Relaxed structures: KAuSe

In KAuSe, one Au atom in 8 was replaced by Mg, Zn or Hg. All runs used one cell of 24 atoms, in which the atoms and the lattice relaxed.

KAuSe (Cmcm), relaxed in r2SCAN:
{"group": "Cmcm", "cell": {"a": 6.511, "b": 8.13, "c": 6.803}, "sites": [["Au", "4a", 0, 0, 0], ["K", "4c", 0, 0.3627, 0.25], ["Se", "4c", 0, 0.2147, 0.75]]}

KAuSe (Cmcm), relaxed in r2SCAN+rVV10:
{"group": "Cmcm", "cell": {"a": 6.413, "b": 8.105, "c": 6.589}, "sites": [["Au", "4a", 0, 0, 0], ["K", "4c", 0, 0.3639, 0.25], ["Se", "4c", 0, 0.2215, 0.75]]}

KAuSe (Cmcm), relaxed in B3LYP (doubtful: it relaxed to a cell whose proportions differ from the given one's by over 8%):
{"group": "Cmcm", "cell": {"a": 6.683, "b": 8.02, "c": 7.648}, "sites": [["Au", "4a", 0, 0, 0], ["K", "4c", 0, 0.3648, 0.25], ["Se", "4c", 0, 0.1943, 0.75]]}

Mg substituting for Au in KAuSe (Cmcm), 1 in 8, relaxed in r2SCAN:
24
Lattice="-6.4932 0.0385 -6.5755 6.5278 0.0795 -6.6104 -6.5372 -8.3828 0.0924" pbc="T T T"
Au -3.405 -4.226 -13.014
Se -6.542 -6.712 -11.274
Se -3.471 -2.73 -11.117
Mg 1.22 0.014 -9.829
Au -3.464 -4.467 -9.335
K -2.998 -0.758 -8.668
Se -3.548 -6.834 -8.546
Se 0.161 -1.726 -8.289
K -6.587 -5.208 -8.215
K -0.315 -5.442 -8.101
K 3.613 -1.36 -7.661
Au -3.541 -3.39 -6.829
Au -6.441 -8.264 -6.608
Au -6.417 -0.11 -6.48
K -3.248 -6.485 -5.288
K -9.523 -7.174 -5.163
K -0.321 -2.869 -5.028
Se -6.422 -6.519 -4.895
K -6.718 -3.145 -4.811
Se -3.613 -1.943 -4.676
Au -6.368 -8.346 -3.26
Au -3.501 -3.882 -3.215
Se -3.435 -5.827 -1.761
Se 0.293 -1.768 -1.707

Mg substituting for Au in KAuSe (Cmcm), 1 in 8, relaxed in PBEsol:
24
Lattice="-6.4279 -0.0043 -6.5041 6.4697 0.1087 -6.5453 -6.5218 -8.356 0.0866" pbc="T T T"
Au -3.416 -4.202 -12.896
Se -6.552 -6.676 -11.169
Se -3.467 -2.699 -11.02
Mg 1.196 -0.006 -9.75
Au -3.496 -4.441 -9.271
K -2.869 -0.748 -8.625
Se -3.591 -6.781 -8.467
Se 0.216 -1.771 -8.187
K -6.611 -5.247 -8.13
Se -6.011 -1.797 -8.137
K -0.388 -5.431 -8.015
K 3.66 -1.303 -7.614
Au -3.602 -3.326 -6.804
Au -6.37 -8.274 -6.541
Au -6.307 -0.157 -6.38
K -3.275 -6.379 -5.268
K -9.47 -7.182 -5.104
K -0.339 -2.872 -4.98
Se -6.395 -6.557 -4.822
K -6.681 -3.194 -4.741
Se -3.594 -1.965 -4.637
Au 0.23 -0.011 -3.281
Au -3.526 -3.864 -3.146
Se -3.5 -5.826 -1.735

Mg substituting for Au in KAuSe (Cmcm), 1 in 8, relaxed in r2SCAN+rVV10:
24
Lattice="-6.4318 0.0071 -6.4599 6.4309 0.0766 -6.459 -6.4763 -8.274 0.0522" pbc="T T T"
Se -6.434 -6.525 -11.134
Se -3.456 -2.604 -10.957
Mg 1.162 0.018 -9.659
Au -3.471 -4.381 -9.229
Se -3.556 -6.718 -8.386
K -3.03 -0.829 -8.354
K -6.578 -5.167 -8.051
Se -6.17 -1.811 -8.103
Se 0.114 -1.746 -8.135
K -0.387 -5.312 -7.955
K 3.545 -1.338 -7.579
Au -3.502 -3.494 -6.649
Au -6.389 -8.178 -6.494
Au -6.345 -0.107 -6.374
Au 3.001 -4.177 -6.341
K -9.405 -7.068 -5.111
K -3.204 -6.63 -5.117
K -0.33 -2.911 -4.921
Se -6.346 -6.409 -4.807
K -6.639 -3.111 -4.778
Se -3.547 -1.873 -4.605
Au 0.145 0.011 -3.26
Au -3.477 -3.87 -3.223
Se -3.449 -5.807 -1.762

Zn substituting for Au in KAuSe (Cmcm), 1 in 8, relaxed in r2SCAN:
{"group": "C2/m", "cell": {"a": 13.253, "b": 13.044, "c": 10.577, "beta": 128.51}, "sites": [["Au", "2a", 0, 0, 0], ["Au", "4f", 0.25, 0.25, 0.5], ["Au", "4h", 0, 0.25, 0.5], ["Au", "4i", 0.2386, 0.5, 0.0012], ["K", "4i", 0.0488, 0, 0.3546], ["K", "4i", 0.0636, 0.5, 0.3765], ["K", "8j", 0.198, 0.2494, 0.1419], ["Se", "4i", 0.2341, 0, 0.2064], ["Se", "4i", 0.2343, 0.5, 0.2299], ["Se", "8j", 0.0174, 0.2528, 0.2826], ["Zn", "2b", 0, 0.5, 0]]}

Zn substituting for Au in KAuSe (Cmcm), 1 in 8, relaxed in PBEsol:
{"group": "C2/m", "cell": {"a": 12.847, "b": 12.922, "c": 10.549, "beta": 127.51}, "sites": [["Au", "2b", 0, 0.5, 0], ["Au", "4f", 0.25, 0.25, 0.5], ["Au", "4h", 0, 0.2487, 0.5], ["Au", "4i", 0.232, 0, 0.0065], ["K", "4i", 0.1845, 0.5, 0.6186], ["K", "4i", 0.196, 0, 0.6518], ["K", "8j", 0.055, 0.2521, 0.8565], ["Se", "4i", 0.0011, 0, 0.2258], ["Se", "4i", 0.0307, 0.5, 0.7948], ["Se", "8j", 0.2347, 0.253, 0.7186], ["Zn", "2a", 0, 0, 0]]}

Zn substituting for Au in KAuSe (Cmcm), 1 in 8, relaxed in r2SCAN+rVV10:
{"group": "C2/m", "cell": {"a": 12.826, "b": 12.854, "c": 10.441, "beta": 127.79}, "sites": [["Au", "2a", 0, 0, 0], ["Au", "4f", 0.25, 0.25, 0.5], ["Au", "4h", 0, 0.2485, 0.5], ["Au", "4i", 0.2288, 0.5, 0.9966], ["K", "4i", 0.0477, 0, 0.3522], ["K", "4i", 0.0656, 0.5, 0.3817], ["K", "8j", 0.1967, 0.2489, 0.1394], ["Se", "4i", 0.2324, 0.5, 0.2351], ["Se", "4i", 0.2381, 0, 0.2101], ["Se", "8j", 0.0138, 0.2525, 0.2762], ["Zn", "2b", 0, 0.5, 0]]}

Hg substituting for Au in KAuSe (Cmcm), 1 in 8, spin-polarized, relaxed in r2SCAN:
{"group": "C2/m", "cell": {"a": 13.651, "b": 12.984, "c": 10.537, "beta": 128.75}, "sites": [["Au", "2a", 0, 0, 0], ["Au", "4f", 0.25, 0.25, 0.5], ["Au", "4h", 0, 0.2557, 0.5], ["Au", "4i", 0.2413, 0, 0.9924], ["Hg", "2b", 0, 0.5, 0], ["K", "4i", 0.0572, 0, 0.3612], ["K", "4i", 0.0602, 0.5, 0.3721], ["K", "8j", 0.1993, 0.251, 0.1422], ["Se", "4i", 0.2283, 0, 0.2123], ["Se", "4i", 0.2382, 0, 0.7594], ["Se", "8j", 0.0224, 0.254, 0.2872]]}

Hg substituting for Au in KAuSe (Cmcm), 1 in 8, spin-polarized, relaxed in PBEsol:
{"group": "C2/m", "cell": {"a": 13.365, "b": 12.842, "c": 10.456, "beta": 128.12}, "sites": [["Au", "2a", 0, 0, 0], ["Au", "4f", 0.25, 0.25, 0.5], ["Au", "4h", 0, 0.2548, 0.5], ["Au", "4i", 0.2407, 0, 0.9917], ["Hg", "2b", 0, 0.5, 0], ["K", "4i", 0.0576, 0, 0.3623], ["K", "4i", 0.06, 0.5, 0.3711], ["K", "8j", 0.1995, 0.2509, 0.1428], ["Se", "4i", 0.2291, 0, 0.2135], ["Se", "4i", 0.2388, 0, 0.7589], ["Se", "8j", 0.0217, 0.2537, 0.2857]]}

Hg substituting for Au in KAuSe (Cmcm), 1 in 8, spin-polarized, relaxed in r2SCAN+rVV10:
{"group": "C2/m", "cell": {"a": 13.191, "b": 12.787, "c": 10.373, "beta": 127.83}, "sites": [["Au", "2b", 0, 0.5, 0], ["Au", "4f", 0.25, 0.25, 0.5], ["Au", "4h", 0, 0.2454, 0.5], ["Au", "4i", 0.243, 0.5, 0.99], ["Hg", "2a", 0, 0, 0], ["K", "4i", 0.0584, 0.5, 0.3601], ["K", "4i", 0.0612, 0, 0.3724], ["K", "8j", 0.1987, 0.2485, 0.1398], ["Se", "4i", 0.2325, 0.5, 0.216], ["Se", "4i", 0.2359, 0.5, 0.7502], ["Se", "8j", 0.0189, 0.2465, 0.2798]]}
